Relaxed structures: SrPbZn2O2S2

In SrPbZn2O2S2, every Sr atom was replaced by Ca or Ba. Each began in the structure of SrPbZn2O2S2, and the atoms and the lattice relaxed within its symmetry.

SrPbZn2O2S2 (P3m1), relaxed in rev-vdW-DF2 (VASP):
{"group": "P3m1", "cell": {"a": 3.873, "c": 11.93}, "sites": [["O", "1c", "2/3", "1/3", 0.0656], ["O", "1c", "2/3", "1/3", 0.573], ["Pb", "1b", "1/3", "2/3", 0.4937], ["S", "1a", 0, 0, 0.2987], ["S", "1b", "1/3", "2/3", 0.8077], ["Sr", "1a", 0, 0, 0.9989], ["Zn", "1c", "2/3", "1/3", 0.2263], ["Zn", "1c", "2/3", "1/3", 0.7353]]}

SrPbZn2O2S2 (P3m1), relaxed in LDA+U (Quantum ESPRESSO):
{"group": "P3m1", "cell": {"a": 3.801, "c": 11.648}, "sites": [["O", "1c", "2/3", "1/3", 0.0649], ["O", "1c", "2/3", "1/3", 0.5724], ["Pb", "1b", "1/3", "2/3", 0.4935], ["S", "1a", 0, 0, 0.2988], ["S", "1b", "1/3", "2/3", 0.8073], ["Sr", "1a", 0, 0, 0.999], ["Zn", "1c", "2/3", "1/3", 0.2271], ["Zn", "1c", "2/3", "1/3", 0.7361]]}

SrPbZn2O2S2 (P3m1), relaxed in vdW-DF3-opt2 (Quantum ESPRESSO):
{"group": "P3m1", "cell": {"a": 3.862, "c": 11.877}, "sites": [["O", "1c", "2/3", "1/3", 0.0651], ["O", "1c", "2/3", "1/3", 0.5731], ["Pb", "1b", "1/3", "2/3", 0.4937], ["S", "1a", 0, 0, 0.2985], ["S", "1b", "1/3", "2/3", 0.8079], ["Sr", "1a", 0, 0, 0.999], ["Zn", "1c", "2/3", "1/3", 0.2262], ["Zn", "1c", "2/3", "1/3", 0.7357]]}

SrPbZn2O2S2 (P3m1), relaxed in vdW-DF-cx (SIESTA):
{"group": "P3m1", "cell": {"a": 3.872, "c": 11.886}, "sites": [["O", "1c", "2/3", "1/3", 0.0648], ["O", "1c", "2/3", "1/3", 0.5729], ["Pb", "1b", "1/3", "2/3", 0.4929], ["S", "1a", 0, 0, 0.3002], ["S", "1b", "1/3", "2/3", 0.8098], ["Sr", "1a", 0, 0, 0.9987], ["Zn", "1c", "2/3", "1/3", 0.2251], ["Zn", "1c", "2/3", "1/3", 0.7348]]}

CaPbZn2O2S2 (P3m1), relaxed in LDA+U (Quantum ESPRESSO):
{"group": "P3m1", "cell": {"a": 3.718, "c": 11.562}, "sites": [["Ca", "1a", 0, 0, 0.0007], ["O", "1c", "2/3", "1/3", 0.054], ["O", "1c", "2/3", "1/3", 0.5775], ["Pb", "1b", "1/3", "2/3", 0.4932], ["S", "1a", 0, 0, 0.2937], ["S", "1b", "1/3", "2/3", 0.8186], ["Zn", "1c", "2/3", "1/3", 0.2181], ["Zn", "1c", "2/3", "1/3", 0.7434]]}

CaPbZn2O2S2 (P3m1), relaxed in vdW-DF3-opt2 (Quantum ESPRESSO):
{"group": "P3m1", "cell": {"a": 3.777, "c": 11.792}, "sites": [["Ca", "1a", 0, 0, 0.0007], ["O", "1c", "2/3", "1/3", 0.0546], ["O", "1c", "2/3", "1/3", 0.578], ["Pb", "1b", "1/3", "2/3", 0.4935], ["S", "1a", 0, 0, 0.2934], ["S", "1b", "1/3", "2/3", 0.8186], ["Zn", "1c", "2/3", "1/3", 0.2176], ["Zn", "1c", "2/3", "1/3", 0.7427]]}

CaPbZn2O2S2 (P3m1), relaxed in r2SCAN+rVV10 (VASP):
{"group": "P3m1", "cell": {"a": 3.775, "c": 11.752}, "sites": [["Ca", "1a", 0, 0, 0.0008], ["O", "1c", "2/3", "1/3", 0.0553], ["O", "1c", "2/3", "1/3", 0.5787], ["Pb", "1b", "1/3", "2/3", 0.4945], ["S", "1a", 0, 0, 0.292], ["S", "1b", "1/3", "2/3", 0.8169], ["Zn", "1c", "2/3", "1/3", 0.218], ["Zn", "1c", "2/3", "1/3", 0.743]]}

CaPbZn2O2S2 (P3m1), relaxed in vdW-DF-cx (SIESTA):
{"group": "P3m1", "cell": {"a": 3.784, "c": 11.806}, "sites": [["Ca", "1a", 0, 0, 0.0001], ["O", "1c", "2/3", "1/3", 0.0543], ["O", "1c", "2/3", "1/3", 0.578], ["Pb", "1b", "1/3", "2/3", 0.4923], ["S", "1a", 0, 0, 0.2955], ["S", "1b", "1/3", "2/3", 0.8208], ["Zn", "1c", "2/3", "1/3", 0.2165], ["Zn", "1c", "2/3", "1/3", 0.7417]]}

BaPbZn2O2S2 (P3m1), relaxed in LDA+U (Quantum ESPRESSO):
{"group": "P3m1", "cell": {"a": 3.872, "c": 11.899}, "sites": [["Ba", "1a", 0, 0, 0.9979], ["O", "1c", "2/3", "1/3", 0.0797], ["O", "1c", "2/3", "1/3", 0.5661], ["Pb", "1b", "1/3", "2/3", 0.4943], ["S", "1a", 0, 0, 0.3047], ["S", "1b", "1/3", "2/3", 0.7918], ["Zn", "1c", "2/3", "1/3", 0.2386], ["Zn", "1c", "2/3", "1/3", 0.726]]}

BaPbZn2O2S2 (P3m1), relaxed in vdW-DF3-opt2 (Quantum ESPRESSO):
{"group": "P3m1", "cell": {"a": 3.937, "c": 12.114}, "sites": [["Ba", "1a", 0, 0, 0.998], ["O", "1c", "2/3", "1/3", 0.0791], ["O", "1c", "2/3", "1/3", 0.567], ["Pb", "1b", "1/3", "2/3", 0.4945], ["S", "1a", 0, 0, 0.3041], ["S", "1b", "1/3", "2/3", 0.7931], ["Zn", "1c", "2/3", "1/3", 0.2372], ["Zn", "1c", "2/3", "1/3", 0.7261]]}

BaPbZn2O2S2 (P3m1), relaxed in r2SCAN+rVV10 (VASP):
{"group": "P3m1", "cell": {"a": 3.921, "c": 12.087}, "sites": [["Ba", "1a", 0, 0, 0.9997], ["O", "1c", "2/3", "1/3", 0.0791], ["O", "1c", "2/3", "1/3", 0.5676], ["Pb", "1b", "1/3", "2/3", 0.4953], ["S", "1a", 0, 0, 0.3024], ["S", "1b", "1/3", "2/3", 0.7919], ["Zn", "1c", "2/3", "1/3", 0.2369], ["Zn", "1c", "2/3", "1/3", 0.7263]]}

BaPbZn2O2S2 (P3m1), relaxed in vdW-DF-cx (SIESTA):
{"group": "P3m1", "cell": {"a": 3.951, "c": 12.06}, "sites": [["Ba", "1a", 0, 0, 0.9989], ["O", "1c", "2/3", "1/3", 0.0774], ["O", "1c", "2/3", "1/3", 0.5667], ["Pb", "1b", "1/3", "2/3", 0.4939], ["S", "1a", 0, 0, 0.3047], ["S", "1b", "1/3", "2/3", 0.7959], ["Zn", "1c", "2/3", "1/3", 0.2356], ["Zn", "1c", "2/3", "1/3", 0.7261]]}

CaPbZn2O2S2 (P3m1), held on the lattice of SrPbZn2O2S2, relaxed in rev-vdW-DF2 (VASP):
{"group": "P3m1", "cell": {"a": 3.873, "c": 11.93}, "sites": [["Ca", "1a", 0, 0, 0.0043], ["O", "1c", "2/3", "1/3", 0.0552], ["O", "1c", "2/3", "1/3", 0.5771], ["Pb", "1b", "1/3", "2/3", 0.4965], ["S", "1a", 0, 0, 0.2912], ["S", "1b", "1/3", "2/3", 0.8151], ["Zn", "1c", "2/3", "1/3", 0.218], ["Zn", "1c", "2/3", "1/3", 0.7419]]}

CaPbZn2O2S2 (P3m1), held on the lattice of SrPbZn2O2S2, relaxed in LDA+U (Quantum ESPRESSO):
{"group": "P3m1", "cell": {"a": 3.801, "c": 11.65}, "sites": [["Ca", "1a", 0, 0, 0.0044], ["O", "1c", "2/3", "1/3", 0.0544], ["O", "1c", "2/3", "1/3", 0.5765], ["Pb", "1b", "1/3", "2/3", 0.4961], ["S", "1a", 0, 0, 0.2913], ["S", "1b", "1/3", "2/3", 0.8152], ["Zn", "1c", "2/3", "1/3", 0.2185], ["Zn", "1c", "2/3", "1/3", 0.7427]]}

CaPbZn2O2S2 (P3m1), held on the lattice of SrPbZn2O2S2, relaxed in vdW-DF3-opt2 (Quantum ESPRESSO):
{"group": "P3m1", "cell": {"a": 3.862, "c": 11.877}, "sites": [["Ca", "1a", 0, 0, 0.0042], ["O", "1c", "2/3", "1/3", 0.0548], ["O", "1c", "2/3", "1/3", 0.5771], ["Pb", "1b", "1/3", "2/3", 0.4964], ["S", "1a", 0, 0, 0.2911], ["S", "1b", "1/3", "2/3", 0.8155], ["Zn", "1c", "2/3", "1/3", 0.2179], ["Zn", "1c", "2/3", "1/3", 0.7422]]}

CaPbZn2O2S2 (P3m1), held on the lattice of SrPbZn2O2S2, relaxed in r2SCAN+rVV10 (VASP):
{"group": "P3m1", "cell": {"a": 3.856, "c": 11.853}, "sites": [["Ca", "1a", 0, 0, 0.0044], ["O", "1c", "2/3", "1/3", 0.0555], ["O", "1c", "2/3", "1/3", 0.578], ["Pb", "1b", "1/3", "2/3", 0.4977], ["S", "1a", 0, 0, 0.2896], ["S", "1b", "1/3", "2/3", 0.8138], ["Zn", "1c", "2/3", "1/3", 0.2179], ["Zn", "1c", "2/3", "1/3", 0.7424]]}

CaPbZn2O2S2 (P3m1), held on the lattice of SrPbZn2O2S2, relaxed in vdW-DF-cx (SIESTA):
{"group": "P3m1", "cell": {"a": 3.872, "c": 11.886}, "sites": [["Ca", "1a", 0, 0, 0.0036], ["O", "1c", "2/3", "1/3", 0.0546], ["O", "1c", "2/3", "1/3", 0.577], ["Pb", "1b", "1/3", "2/3", 0.495], ["S", "1a", 0, 0, 0.2932], ["S", "1b", "1/3", "2/3", 0.8178], ["Zn", "1c", "2/3", "1/3", 0.2168], ["Zn", "1c", "2/3", "1/3", 0.7413]]}
